Cs3RbGe2Cl6Br2 (Amm2)

This crystal was built from Cs2SnCl3Br (I4mm) by replacing Sn by Ge, then replacing 25% of the Cs by Rb in an ordered pattern.

Structure relaxed by HSE06 in the program VASP. Also run on that structure: G0W0@PBE (VASP). Relaxed separately: r2SCAN (VASP).

Computing times, on virtual CPUs of a shared Intel Xeon server
Method | k-points | One run
HSE06 (VASP) | 2×2×2 | 4.7 min on 8 CPUs
r2SCAN (VASP) | 4×3×4 | 3.9 min on 4 CPUs
rSCAN (VASP) | 4×3×4 | 9.1 min on 1 CPU
N12-SX (VASP) | 2×2×2 | 3.6 min on 8 CPUs
G0W0@PBE (VASP) | 2×2×2 | 19 min on 16 CPUs
evGW0@r2SCAN (VASP) | 2×1×2 | 7.7 min on 16 CPUs
One run is the wall time to compute the 14-atom cell from scratch, at fixed geometry with those k-points, plus any analysis of its bands, orbitals and charges, which differs between methods. Semilocal runs correct the energies, forces and stresses of HSE06 (VASP) for a coarse k-mesh, and a single run's time leaves them out.

A machine-learned potential finds that this structure, once disturbed, distorts and gains at least 7 meV per atom. The G0W0@PBE gap is rough, as its basis and k-mesh aren't fully converged. The formation energy's elemental references include the Br2 molecule. The HSE06 k-mesh is coarse, which can put its gap about 0.05 eV off.

Method | Band gap (eV) | Formation energy (eV/atom) | Volume per atom (Å³) | Harmonic-mean electron mass (m_e)
HSE06 | 2.39 | −1.536 | 35.50 | n/a
G0W0@PBE | 2.75 | n/a | n/a | n/a
r2SCAN | 1.81 | −1.671 | 34.74 | 0.272

In HSE06 the gap is direct in this ordered cell; the valence edge is mainly Cl p and Ge s; the conduction edge is mainly Ge p. The self-consistent evGW0@r2SCAN in the program VASP gives a band gap of 2.84 eV.

At 0 K, the machine-learned potential PET-OMAD-S finds it unstable, with imaginary vibration at the zone centre (down to 64i cm⁻¹).

The crystal is orthorhombic (Amm2). Its primitive cell in POSCAR format:
Cs3RbGe2Cl6Br2
1.0
5.3082 5.3082 0
5.3086 -5.3086 0
2.6541 2.6541 -8.8193
Cl Br Ge Rb Cs
6 2 2 1 3
Direct
0.4907 0 0.0186
0.9867 0.5 0.0266
0.8833 0.2477 0.7372
0.3795 0.7523 0.7372
0.3795 0.2477 0.7372
0.8833 0.7523 0.7372
0.2982 0.5 0.4036
0.8088 0 0.3823
0.1288 0.5 0.7424
0.6301 0 0.7398
0.0031 0 0.9937
0.4975 0.5 0.005
0.2792 0 0.4416
0.779 0.5 0.4421